Relaxed structures: GaAl3O6

The amount of Sn in GaAl3O6 was varied, by putting it in place of one Al atom (site 2 of 3) in cells of 40 and 20 atoms. In each cell the atoms and the lattice relaxed.

Sn substituting for Al (site 2 of 3) in GaAl3O6 (R3), 8.33% Sn, spin-polarized, relaxed in PBEsol (VASP):
{"group": "R3", "cell": {"a": 9.808, "c": 13.182}, "sites": [["Al", "3a", 0, 0, 0.3535], ["Al", "3a", 0, 0, 0.8508], ["Al", "9b", 0.0002, 0.4997, 0.1469], ["Al", "9b", 0.0083, 0.5051, 0.3522], ["Al", "9b", 0.1711, 0.3422, 0.1828], ["Ga", "3a", 0, 0, 0.6431], ["Ga", "9b", 0.1652, 0.3357, 0.9731], ["O", "9b", 0.0043, 0.6583, 0.7554], ["O", "9b", 0.0102, 0.3575, 0.2485], ["O", "9b", 0.0122, 0.8506, 0.2539], ["O", "9b", 0.0128, 0.2107, 0.0833], ["O", "9b", 0.0144, 0.828, 0.5847], ["O", "9b", 0.1528, 0.0008, 0.7535], ["O", "9b", 0.1696, 0.009, 0.4207], ["O", "9b", 0.1744, 0.6871, 0.5863], ["Sn", "3a", 0, 0, 0.129]]}

Sn substituting for Al (site 2 of 3) in GaAl3O6 (R3), 16.7% Sn, spin-polarized, relaxed in PBEsol (VASP):
20
Lattice="-2.4778 4.2916 0 2.4778 4.2916 0 -2.4778 1.4305 -8.8401" pbc="T T T"
Ga -2.478 4.292 -8.538
O -0.683 4.215 -7.832
O -3.309 5.884 -7.832
O -0.963 7.067 -7.832
Al 0 5.722 -6.923
Sn -2.478 7.153 -6.123
O -2.056 2.788 -5.556
O -1.386 5.409 -5.556
O -1.513 8.97 -5.556
Al -2.478 4.292 -4.594
Ga 0 5.722 -4.069
O -0.672 1.329 -3.298
O -0.991 4.209 -3.298
O -0.815 7.337 -3.298
Al 0 2.861 -2.401
Al -2.478 4.292 -1.917
O -1.538 2.834 -1.166
O 0.746 4.206 -1.166
O -1.686 5.834 -1.166
Al 0 5.722 -0.281
